Relaxed structures: GeTe

Films of GeTe with (11-20) faces were cut to different thicknesses. Each has the bulk's composition, and bare surfaces. The in-plane lattice was held at the bulk's, and all atoms relaxed.

The (11-20) surface of GeTe (R3m), 4.2 Å film, relaxed in PBEsol (GPAW):
4
Lattice="5.9284 0.003 0 -0.1026 4.2262 0 0 0 15.0778" pbc="T T F"
Te 5.811 2.205 6.426
Ge 2.851 2.203 6.883
Ge 5.866 0.092 8.195
Te 2.898 0.09 8.652

The (11-20) surface of GeTe (R3m), 16.6 Å film, relaxed in PBEsol (GPAW):
16
Lattice="5.9284 0.003 0 -0.1026 4.2262 0 0 0 27.5446" pbc="T T F"
Te 5.698 2.219 6.389
Ge 2.952 2.206 6.766
Ge 5.867 0.093 8.222
Te 2.819 0.097 8.573
Te 5.744 2.209 10.587
Ge 2.975 2.187 10.9
Ge 0.03 0.074 12.475
Te 2.837 0.093 12.783
Te 5.749 2.207 14.761
Ge 2.943 2.188 15.07
Ge 0.062 0.072 16.645
Te 2.831 0.095 16.958
Te 5.732 2.211 18.971
Ge 2.851 2.205 19.322
Ge 0.04 0.091 20.779
Te 2.785 0.104 21.156

The (11-20) surface of GeTe (R3m), 22.9 Å film, relaxed in PBEsol (GPAW):
22
Lattice="5.9284 0.003 0 -0.1026 4.2262 0 0 0 33.7781" pbc="T T F"
Te 5.687 2.255 6.46
Ge 2.961 2.227 6.764
Ge 5.849 0.121 8.31
Te 2.804 0.127 8.579
Te 5.732 2.234 10.649
Ge 3 2.147 10.831
Ge 5.922 0.071 12.617
Te 2.826 0.092 12.757
Te 5.736 2.232 14.81
Ge 2.997 2.107 14.869
Ge 0.001 0.05 16.889
Te 2.827 0.082 16.889
Ge 2.997 2.107 18.909
Te 5.736 2.232 18.968
Te 2.826 0.092 21.021
Ge 5.922 0.071 21.161
Ge 3 2.147 22.947
Te 5.732 2.234 23.129
Te 2.804 0.127 25.199
Ge 5.849 0.121 25.468
Ge 2.961 2.227 27.014
Te 5.687 2.255 27.318
